Relaxed structures: Ti2Ni3Cu

One point defect at a time was put into Ti2Ni3Cu: Ni-on-Ti antisite; Cu vacancy. The perfect cell has 36 atoms. Its lattice was held, and the atoms relaxed.

Ti2Ni3Cu (P-3m1), relaxed in PBEsol:
{"group": "P-3m1", "cell": {"a": 4.129, "c": 4.966}, "sites": [["Cu", "1b", 0, 0, 0.5], ["Ni", "1a", 0, 0, 0], ["Ni", "2d", "1/3", "2/3", 0.2852], ["Ti", "2d", "1/3", "2/3", 0.7947]]}

A neutral Ni-on-Ti antisite in Ti2Ni3Cu (P-3m1), 36-atom cell, relaxed in r2SCAN (doubtful: the cell, or its vacuum, may be too small for this result):
{"group": "P31m", "cell": {"a": 7.18, "c": 9.99}, "sites": [["Cu", "3c", 0, 0.6463, 0.26], ["Cu", "3c", 0, 0.6475, 0.7608], ["Ni", "1a", 0, 0, 0.0343], ["Ni", "1a", 0, 0, 0.2776], ["Ni", "1a", 0, 0, 0.7816], ["Ni", "2b", "1/3", "2/3", 0.3772], ["Ni", "2b", "1/3", "2/3", 0.8769], ["Ni", "3c", 0, 0.2984, 0.1432], ["Ni", "3c", 0, 0.3111, 0.6446], ["Ni", "3c", 0, 0.642, 0.0128], ["Ni", "3c", 0, 0.6446, 0.5106], ["Ti", "1a", 0, 0, 0.5499], ["Ti", "2b", "1/3", "2/3", 0.1219], ["Ti", "2b", "1/3", "2/3", 0.6203], ["Ti", "3c", 0, 0.3072, 0.9006], ["Ti", "3c", 0, 0.3214, 0.3887]]}

A neutral Ni-on-Ti antisite in Ti2Ni3Cu (P-3m1), 36-atom cell, relaxed in PBEsol (doubtful: the cell, or its vacuum, may be too small for this result):
{"group": "P31m", "cell": {"a": 7.152, "c": 9.932}, "sites": [["Cu", "3c", 0, 0.6457, 0.2604], ["Cu", "3c", 0, 0.6466, 0.7611], ["Ni", "1a", 0, 0, 0.0328], ["Ni", "1a", 0, 0, 0.2776], ["Ni", "1a", 0, 0, 0.7803], ["Ni", "2b", "1/3", "2/3", 0.3782], ["Ni", "2b", "1/3", "2/3", 0.8778], ["Ni", "3c", 0, 0.2984, 0.1429], ["Ni", "3c", 0, 0.3104, 0.6439], ["Ni", "3c", 0, 0.6415, 0.0129], ["Ni", "3c", 0, 0.6443, 0.5109], ["Ti", "1a", 0, 0, 0.5477], ["Ti", "2b", "1/3", "2/3", 0.1231], ["Ti", "2b", "1/3", "2/3", 0.6218], ["Ti", "3c", 0, 0.3067, 0.8998], ["Ti", "3c", 0, 0.3213, 0.388]]}

A neutral Cu vacancy in Ti2Ni3Cu (P-3m1), 36-atom cell, relaxed in r2SCAN:
{"group": "P-31m", "cell": {"a": 7.18, "c": 9.99}, "sites": [["Cu", "1b", 0, 0, 0.5], ["Cu", "2c", "1/3", "2/3", 0], ["Cu", "2d", "1/3", "2/3", 0.5], ["Ni", "2e", 0, 0, 0.2568], ["Ni", "4h", "1/3", "2/3", 0.2496], ["Ni", "6k", 0, 0.3352, 0.619], ["Ni", "6k", 0, 0.3719, 0.1185], ["Ti", "6k", 0, 0.2974, 0.872], ["Ti", "6k", 0, 0.3333, 0.3604]]}

A neutral Cu vacancy in Ti2Ni3Cu (P-3m1), 36-atom cell, relaxed in PBEsol:
{"group": "P-31m", "cell": {"a": 7.152, "c": 9.932}, "sites": [["Cu", "1b", 0, 0, 0.5], ["Cu", "2c", "1/3", "2/3", 0], ["Cu", "2d", "1/3", "2/3", 0.5], ["Ni", "2e", 0, 0, 0.2576], ["Ni", "4h", "1/3", "2/3", 0.2494], ["Ni", "6k", 0, 0.3356, 0.6211], ["Ni", "6k", 0, 0.3743, 0.1196], ["Ti", "6k", 0, 0.2945, 0.8741], ["Ti", "6k", 0, 0.333, 0.3626]]}
